Computed properties of Ca2CuGe2 (C2/m)

The starting structure is a calculated one from the Alexandria database (agm002259746).

How was it computed?
The geometry is from PBEsol (420 eV cutoff) under symmetry constraints. Values from the machine-learned potential PET-OMAD-S and r2SCAN follow a separate relaxation.

Computing times, on virtual CPUs of a shared Intel Xeon server
Method | k-points | One run
PBEsol | 8×8×3 | 1.7 min on 1 CPU
r2SCAN | 8×8×3 | 97 s on 1 CPU
HSE06 | 8×8×3 | 87 s on 8 CPUs
PET-OMAD-S | n/a | under 1 s on 1 CPU
One run is the wall time to compute the 10-atom cell from scratch, at fixed geometry with those k-points, plus any analysis of its bands, orbitals and charges, which differs between methods.

The density of states is a broadened average over interpolated bands, and can be 20% or more from the value at the Fermi level itself.

Where are the atoms?
The crystal is monoclinic (C2/m). Its primitive cell in extended XYZ format, in Å:
10
Lattice="5.2347 -2.155 -0.0025 5.2347 2.155 -0.0025 -5.0048 0 9.1562" pbc="T T T"
Ca -1.526 0 3.036
Ca 6.991 0 6.115
Ca 1.442 0 0.992
Ca 4.022 0 8.159
Cu -0.371 0 5.919
Cu 5.836 0 3.232
Ge 1.533 0 4.032
Ge 3.932 0 5.119
Ge 4.531 0 1.073
Ge 0.934 0 8.079

What does the calculation predict?
Formation energy (eV/atom): PBEsol gives −0.586, PET-OMAD-S gives −0.585, r2SCAN gives −0.611
Volume per atom (Å³): PBEsol gives 20.65, PET-OMAD-S gives 20.65, r2SCAN gives 21.22
Bulk modulus (GPa): PBEsol gives 62, PET-OMAD-S gives 58, r2SCAN gives 60
Density of states at E_F (states/eV per atom): PBEsol gives 0.33, r2SCAN gives 0.31
Shear modulus (GPa): PBEsol gives 44, PET-OMAD-S gives 40, r2SCAN gives 44
Debye temperature from elasticity (K): PBEsol gives 371, PET-OMAD-S gives 354, r2SCAN gives 372
Highest phonon at Γ (cm⁻¹): PBEsol gives 236, PET-OMAD-S gives 234, r2SCAN gives 236

It has no band gap in PBEsol. It has none in HSE06 either.

What is known of its stability?
At 0 K, PBEsol finds no imaginary vibration at the zone centre.